Computed properties of Hf2NbRu2Cu (P4mm)

Hf2NbRu2Cu was derived from Ta2NbRu2Cu (P4mm; itself made from TaRu by substitution) by replacing Ta by Hf.

Structure relaxed by PBEsol in a DFT program. Relaxed separately: the hybrid HSE06.

Computing times, on virtual CPUs of a shared Intel Xeon server
Method | k-points | One run
PBEsol | 13×13×4 | 98 s on 1 CPU
r2SCAN | 13×13×4 | 2.4 min on 1 CPU
HSE06 | 11×11×3 | 90 s on 6 CPUs
One run is the wall time to compute the 6-atom cell from scratch, at fixed geometry with those k-points, plus any analysis of its bands, orbitals and charges, which differs between methods.

The plasma energy is the unscreened one, from the bands' slopes on the Fermi surface, which was sampled on a fine grid of its own, and not on the k-mesh. It is not the plasmon's energy, which is shifted by transitions between bands. Among metals that have been measured, Drude fits to optical data mostly come within 10% of such values for simple and noble metals. They are up to about 40% lower for transition metals and their compounds, and lower still for strongly correlated ones. The mean over directions is a root mean square. Spin-orbit coupling can matter with Hf: in tests on metals with 5d elements, it lowered the plasma energy by 5% typically and 17% at most. The resistivity is only the part that phonons cause in a perfect, ordered crystal, by the Boltzmann equation with harmonic phonons and no thermal expansion. In tests, half of 74 compounds measured 1.1 to 2 times r2SCAN's value, or 1.2 to 2.1 times PBEsol's, in part from their defects. A quarter measured more, carbides often several times as much, and a few about a third less than was computed. Spin-orbit coupling is left out, and can matter with Hf: in tests with Ta, W, Re, Ir and Pt, leaving it out put the resistivity 4 to 36% low. The mean over directions is the inverse of the mean conductivity, and is near a polycrystal's value. HSE06 tends to make a metal's bands too wide and its moments too large, so a GGA is often nearer to measurement.

The crystal is tetragonal, P4mm (No. 99), with a = 3.182 Å, c = 9.496 Å. Its sites are Cu 1a (0, 0, 0.007); Nb 1b (1/2, 1/2, 0.166); Ru 1a (0, 0, 0.325), 1a (0, 0, 0.667); Hf 1b (1/2, 1/2, 0.497), 1b (1/2, 1/2, 0.837).

Formation energy (eV/atom): PBEsol gives −0.407, HSE06 gives −0.549
Volume per atom (Å³): PBEsol gives 16.02, HSE06 gives 16.34
Resistivity from phonons at 300 K (mean over directions), in μΩ cm: PBEsol gives 39.5
Drude plasma energy (mean over directions), in eV: PBEsol gives 2.91

It has no band gap in PBEsol. It has none in HSE06 either.

At 0 K, PBEsol finds no imaginary vibration in a supercell of 192 atoms.